Relaxed structures: Ta2Mo2S7Se

In Ta2Mo2S7Se, a fraction x of the Ta atoms was replaced by Nb. Every composition used one cell of 12 atoms with 2 of these sites, and the atoms and the lattice relaxed.

Ta2Mo2S7Se (Cm), relaxed in rev-vdW-DF2 (VASP):
{"group": "Cm", "cell": {"a": 25.155, "b": 3.269, "c": 5.666, "beta": 102.78}, "sites": [["Mo", "2a", 0.1268, 0.5, 0.2886], ["Mo", "2a", 0.3743, 0.5, 0.2095], ["S", "2a", 0.0631, 0.5, 0.8996], ["S", "2a", 0.1886, 0, 0.5168], ["S", "2a", 0.1913, 0.5, 0.0267], ["S", "2a", 0.3104, 0.5, 0.4749], ["S", "2a", 0.3115, 0, 0.9839], ["S", "2a", 0.437, 0, 0.1069], ["S", "2a", 0.438, 0.5, 0.6007], ["Se", "2a", 0.0572, 0, 0.3872], ["Ta", "2a", 0.1274, 0, 0.8], ["Ta", "2a", 0.3743, 0, 0.7052]]}

TaNbMo2S7Se (Cm), relaxed in rev-vdW-DF2 (VASP):
{"group": "Cm", "cell": {"a": 25.1, "b": 3.27, "c": 5.667, "beta": 102.78}, "sites": [["Mo", "2a", 0.1267, 0.5, 0.2888], ["Mo", "2a", 0.3744, 0.5, 0.2107], ["Nb", "2a", 0.3744, 0, 0.7041], ["S", "2a", 0.063, 0.5, 0.8996], ["S", "2a", 0.1887, 0, 0.5168], ["S", "2a", 0.1914, 0.5, 0.0269], ["S", "2a", 0.3103, 0.5, 0.4739], ["S", "2a", 0.3116, 0, 0.9848], ["S", "2a", 0.437, 0, 0.1076], ["S", "2a", 0.4383, 0.5, 0.5998], ["Se", "2a", 0.0569, 0, 0.3871], ["Ta", "2a", 0.1274, 0, 0.7999]]}

Nb2Mo2S7Se (Cm), relaxed in rev-vdW-DF2 (VASP):
{"group": "Cm", "cell": {"a": 25.047, "b": 3.271, "c": 5.666, "beta": 102.84}, "sites": [["Mo", "2a", 0.1256, 0, 0.7892], ["Mo", "2a", 0.3731, 0, 0.7132], ["Nb", "2a", 0.1257, 0.5, 0.2959], ["Nb", "2a", 0.3727, 0.5, 0.1986], ["S", "2a", 0.0616, 0, 0.3998], ["S", "2a", 0.0629, 0.5, 0.8921], ["S", "2a", 0.1885, 0.5, 0.0154], ["S", "2a", 0.1899, 0, 0.5264], ["S", "2a", 0.3083, 0, 0.9723], ["S", "2a", 0.3114, 0.5, 0.484], ["S", "2a", 0.4374, 0, 0.1], ["Se", "2a", 0.4429, 0.5, 0.6133]]}
